Relaxed structures from a DFT study of Ru on Ca's site in CaF2 (Fm-3m)

They can include metastable forms and reference structures, such as a clean host or a free molecule. Learned potentials proposed many of the starting structures, and made any amorphous part.

A periodic cell (Ca19F40Ru, charge -3, net moment 1 μB), relaxed in DD-RSH-CAM:
60
Lattice="-2.7192 5.4383 8.1575 8.1575 5.4383 2.7192 -8.1575 5.4383 -2.7192" pbc="T T T"
Ru -7.92 5.697 -1.745
F -5.636 7.935 -0.172
Ca -2.752 2.714 -0.051
Ca -2.857 8.154 -0.079
Ca -5.522 5.602 -0.018
F -4.135 4.073 1.298
F -1.433 4.078 1.269
F 1.215 4.208 1.326
F -1.37 6.719 1.266
F 1.312 6.826 1.33
F -4.007 6.752 1.386
F 3.983 6.793 1.398
F 1.488 9.428 1.413
F -4.159 9.607 1.366
F -1.672 9.226 1.498
F -6.835 6.725 1.625
Ca -2.704 5.39 2.645
Ca -5.418 8.151 2.627
Ca 0.155 2.625 2.724
Ca 2.646 5.376 2.686
Ca -0.04 8.2 2.665
Ca -2.653 10.866 2.692
F -1.395 6.77 3.932
F -9.357 9.373 3.905
F -1.381 4.062 3.989
F -4.086 6.764 4.004
F 1.317 6.8 4.021
F -4.033 9.486 4.029
F -4.031 12.221 4.031
F 1.288 4.13 4.144
F 4.024 6.802 4.059
F 6.661 6.917 4.131
F -6.71 9.463 4.055
F 1.335 9.478 4.111
F -1.366 12.219 4.14
F -1.372 9.489 4.154
Ca -0.027 5.441 5.428
Ca -2.728 8.106 5.438
Ca 2.695 8.139 5.402
Ca -5.397 10.839 5.37
Ca -2.712 13.613 5.436
Ca -0.026 10.811 5.492
F -1.105 7.038 6.479
F -4.26 6.925 6.623
F 1.469 6.712 6.72
F -6.744 9.492 6.734
F -4.064 9.532 6.733
F 4.08 9.502 6.705
F -6.676 12.144 6.659
F -4.045 12.181 6.725
F 1.357 9.459 6.791
F -1.391 9.556 6.844
F -1.362 12.203 6.811
F 1.355 12.202 6.892
Ca -2.765 10.882 8.118
Ca 2.721 10.852 8.15
Ca 0.004 13.602 8.132
Ca -0.143 8.059 8.297
F 3.895 9.333 9.338
F 1.304 9.597 9.44

A periodic cell (Ca19F40Ru, charge +4, net moment 2 μB), relaxed in DD-RSH-CAM:
60
Lattice="-2.7192 5.4383 8.1575 8.1575 5.4383 2.7192 -8.1575 5.4383 -2.7192" pbc="T T T"
F -6.93 6.284 -1.568
F -4.274 4.071 -1.302
F -4.235 6.82 -1.301
Ca -2.823 2.857 0.036
Ca 0.001 5.441 0.001
Ca -2.812 8.022 0.028
Ca -5.353 5.447 0.171
F -0.92 1.346 1.003
F 0.857 9.542 1.032
F -1.3 10.043 1.066
F -6.81 6.832 1.232
F 1.429 3.981 1.348
F -1.355 4.081 1.441
F 1.437 6.8 1.357
F -1.346 6.897 1.431
F -3.975 9.474 1.353
F -4.063 4.101 1.47
F -4.056 6.768 1.467
Ca 2.85 5.427 2.699
Ca -5.437 8.157 2.721
Ca 0.021 2.864 2.823
Ca 0.047 8.001 2.838
Ca -2.89 10.864 2.792
Ca -2.699 5.446 2.85
F -1.404 9.495 3.892
F 1.356 9.494 3.943
F -1.421 12.236 3.89
F 1.458 4.106 4.06
F 1.482 6.766 4.075
F 4.23 6.816 4.064
F -6.901 9.474 4.088
F -4.174 9.545 4.099
F -4.197 12.205 4.084
F -4.063 6.832 4.21
F -1.311 4.057 4.265
F -1.295 6.799 4.272
F -9.585 10.052 4.362
Ca -2.737 8.303 5.337
Ca -0.016 10.885 5.309
Ca -2.763 13.442 5.322
Ca 0.174 5.425 5.366
Ca 2.721 8.159 5.439
Ca -5.567 10.866 5.461
F -1.36 9.522 6.717
F 1.349 9.54 6.689
F 1.341 12.205 6.694
F -1.371 12.338 6.728
F 1.212 6.815 6.814
F -4.145 9.423 6.81
F -4.153 12.241 6.803
F 4.086 9.494 6.931
F -3.951 6.304 7.018
F -3.588 14.997 7.106
F -1.802 6.796 7.173
Ca 2.641 10.884 7.991
Ca 0.108 8.297 8.121
Ca 0.096 13.459 8.131
Ru -2.721 5.45 8.156
F 1.556 9.51 9.461
F 1.517 12.257 9.461

A periodic cell (Ca19F40Ru, charge -4), relaxed in HSE06:
60
Lattice="-2.7192 5.4383 8.1575 8.1575 5.4383 2.7192 -8.1575 5.4383 -2.7192" pbc="T T T"
Ru -7.912 5.717 -1.531
Ca -2.754 2.725 -0.071
F -5.577 7.977 -0.11
Ca -2.898 8.15 -0.099
Ca -5.635 5.607 -0.022
F -1.461 4.13 1.228
F -1.363 6.737 1.248
F -4.131 4.062 1.304
F 1.185 4.195 1.35
F 1.315 6.836 1.322
F 1.557 9.442 1.328
F -3.99 6.754 1.39
F 3.97 6.79 1.406
F -1.695 9.204 1.449
F -4.139 9.645 1.359
F -6.8 6.747 1.711
Ca -2.695 5.401 2.632
Ca -5.376 8.187 2.611
Ca -0.011 8.328 2.623
Ca 0.165 2.512 2.74
Ca 2.637 5.38 2.691
Ca -2.512 10.895 2.663
F -1.39 6.787 3.928
F -9.353 9.366 3.877
F -1.4 4.071 3.976
F -4.091 6.764 3.995
F 1.319 6.813 4
F -6.702 9.439 4.043
F -4.013 9.491 4.014
F -4.024 12.233 4.028
F 4.043 6.807 4.053
F 6.675 7.009 4.072
F 1.372 9.449 4.148
F 1.294 4.144 4.154
F -1.382 9.463 4.194
F -1.392 12.252 4.207
Ca -5.387 10.831 5.341
Ca -0.046 5.443 5.395
Ca -2.741 8.083 5.433
Ca 2.714 8.118 5.404
Ca -0.018 10.791 5.476
Ca -2.725 13.633 5.451
F -1.176 6.961 6.517
F -4.28 6.918 6.6
F -6.701 12.134 6.621
F 1.459 6.673 6.679
F -6.706 9.486 6.704
F -4.041 9.536 6.711
F 4.077 9.51 6.718
F -4.067 12.186 6.717
F 1.367 9.432 6.783
F -1.368 12.19 6.821
F -1.383 9.52 6.867
F 1.344 12.169 6.923
Ca -2.767 10.888 8.125
Ca 0.017 13.602 8.107
Ca 2.711 10.837 8.151
Ca -0.283 7.944 8.371
F 3.894 9.347 9.363
F 1.279 9.599 9.418

A periodic cell (Ca19F40Ru, charge +1, net moment 1 μB), relaxed in HSE06:
60
Lattice="-2.7192 5.4383 8.1575 8.1575 5.4383 2.7192 -8.1575 5.4383 -2.7192" pbc="T T T"
F -4.142 4.069 -1.352
F -6.658 6.968 -1.213
Ru 0.007 0.007 0.004
Ca -2.727 2.736 0.011
Ca 0.004 5.435 0.003
Ca -5.41 5.507 0.025
Ca -2.723 8.124 -0.043
F -1.222 9.634 1.087
F 1.244 9.812 1.24
F -4.068 4.085 1.343
F -1.361 4.041 1.395
F 4.037 4.091 1.373
F 1.354 4.197 1.36
F -6.801 6.811 1.427
F -4.059 6.804 1.399
F -1.341 6.839 1.4
F 1.391 6.925 1.354
F -3.995 9.511 1.372
Ca -2.708 5.431 2.742
Ca 2.754 5.459 2.727
Ca -5.425 8.15 2.739
Ca 0.018 8.16 2.728
Ca -2.731 10.875 2.724
Ca 0.067 2.764 2.753
F 7.076 6.68 3.952
F -1.376 9.505 3.984
F 1.362 9.525 4.008
F -1.376 12.239 3.999
F 1.415 4.106 4.101
F 1.385 6.807 4.065
F 4.175 6.807 4.082
F -6.885 9.513 4.075
F -4.093 9.512 4.095
F -4.125 12.211 4.062
F -1.331 4.078 4.164
F -4.07 6.796 4.151
F -1.335 6.815 4.174
F -9.789 9.637 4.21
Ca 0.02 5.448 5.435
Ca -2.725 8.157 5.436
Ca 2.714 8.168 5.422
Ca -5.468 10.858 5.436
Ca 0 10.883 5.42
Ca -2.777 13.558 5.401
F 4.089 9.507 6.733
F 1.287 6.808 6.789
F -4.1 9.394 6.802
F -1.367 9.482 6.76
F 1.349 9.513 6.764
F -4.06 12.123 6.8
F -6.745 12.23 6.785
F 1.356 12.232 6.817
F -1.352 12.278 6.767
F -3.955 6.502 6.92
F -1.487 6.681 7.07
Ca 2.703 10.814 8.131
Ca 0.022 13.585 8.148
Ca 0.008 8.19 8.203
F 3.948 9.35 9.376
F 1.431 12.247 9.514

A periodic cell (Ca19F40Ru, charge -4), relaxed in DD-RSH-CAM:
60
Lattice="-2.7192 5.4383 8.1575 8.1575 5.4383 2.7192 -8.1575 5.4383 -2.7192" pbc="T T T"
Ca -2.753 2.718 -0.066
F -5.57 7.981 -0.102
Ca -2.903 8.152 -0.089
Ca -5.627 5.603 -0.008
F -1.469 4.138 1.215
F -1.371 6.74 1.241
Ru 0.194 11.1 1.198
F -4.133 4.063 1.298
F 1.303 6.816 1.331
F 1.186 4.187 1.353
F -3.996 6.752 1.387
F 3.958 6.783 1.41
F 1.557 9.403 1.372
F -4.138 9.642 1.364
F -1.687 9.214 1.468
F -6.799 6.752 1.706
Ca -2.697 5.403 2.624
Ca -5.381 8.187 2.609
Ca -0.016 8.3 2.648
Ca 0.157 2.53 2.747
Ca 2.635 5.372 2.69
Ca -2.54 10.89 2.684
F -9.317 9.332 3.84
F -1.393 6.782 3.915
F -1.397 4.08 3.966
F -4.086 6.765 3.981
F 1.321 6.801 4.01
F -6.69 9.45 4.042
F -4.017 9.491 4.019
F -4.022 12.229 4.029
F 1.292 4.137 4.149
F 4.024 6.806 4.055
F 6.638 7.001 4.108
F 1.366 9.44 4.159
F -1.39 9.464 4.203
F -1.395 12.255 4.214
Ca -0.029 5.445 5.397
Ca -2.737 8.096 5.432
Ca 2.716 8.122 5.405
Ca -5.384 10.831 5.354
Ca -2.726 13.625 5.443
Ca -0.021 10.799 5.471
F -1.106 7.03 6.466
F -4.316 6.953 6.557
F -6.694 12.138 6.636
F 1.485 6.676 6.686
F -6.69 9.471 6.693
F -4.029 9.542 6.712
F 4.089 9.509 6.705
F -4.054 12.179 6.714
F 1.387 9.465 6.771
F -1.366 12.187 6.829
F -1.376 9.543 6.873
F 1.341 12.182 6.924
Ca 2.702 10.841 8.137
Ca -2.766 10.888 8.126
Ca 0.015 13.601 8.117
Ca -0.247 7.982 8.359
F 3.858 9.316 9.322
F 1.277 9.601 9.422

A periodic cell (Ca19F40Ru, charge +1, net moment 1 μB), relaxed in DD-RSH-CAM:
60
Lattice="-2.7192 5.4383 8.1575 8.1575 5.4383 2.7192 -8.1575 5.4383 -2.7192" pbc="T T T"
F -7.118 6.677 -1.497
F -4.164 4.083 -1.327
F -4.187 6.816 -1.328
Ca -5.434 5.444 0.026
Ca -0.001 5.44 0.005
Ca -2.729 8.162 0.018
Ru -0.001 10.874 0.002
Ca -2.758 2.763 0.069
F 1.22 9.645 1.049
F -1.237 9.861 1.237
F 1.403 4.042 1.349
F -1.36 4.214 1.347
F -6.785 6.806 1.284
F -4.099 4.108 1.417
F -4.064 6.807 1.388
F 1.389 6.839 1.373
F -1.358 6.942 1.392
F -4.011 9.522 1.357
Ca -0.049 2.754 2.731
Ca 2.737 5.449 2.721
Ca 0.01 8.141 2.746
Ca -5.422 8.171 2.714
Ca -2.746 10.95 2.742
Ca -2.725 5.459 2.76
F -9.336 9.307 3.911
F -1.374 4.092 4.025
F -1.363 9.508 4.016
F 1.363 9.511 3.985
F 1.393 4.077 4.07
F 1.335 6.793 4.079
F 3.998 6.811 4.074
F -6.719 9.506 4.093
F -4.057 9.524 4.089
F -4.116 12.241 4.098
F -1.347 12.227 4.142
F -4.085 6.808 4.182
F -1.359 6.811 4.151
F 6.615 7.009 4.254
Ca 0.024 5.369 5.427
Ca -2.731 8.177 5.421
Ca -5.46 10.869 5.446
Ca 0.003 10.86 5.407
Ca -2.672 13.565 5.436
Ca 2.7 8.146 5.453
F 1.288 6.797 6.811
F -1.363 9.376 6.775
F -4.111 9.479 6.793
F 1.342 9.512 6.779
F -1.362 12.103 6.82
F 1.377 12.21 6.75
F -4.126 12.275 6.818
F -1.486 6.458 6.932
F 4.063 9.513 6.883
F -3.941 6.674 7.12
Ca 0.007 8.157 8.15
Ca 2.713 10.874 8.14
Ca 0.035 13.557 8.099
F 1.465 9.503 9.495
F 1.442 12.235 9.494
F 4.393 9.64 9.662
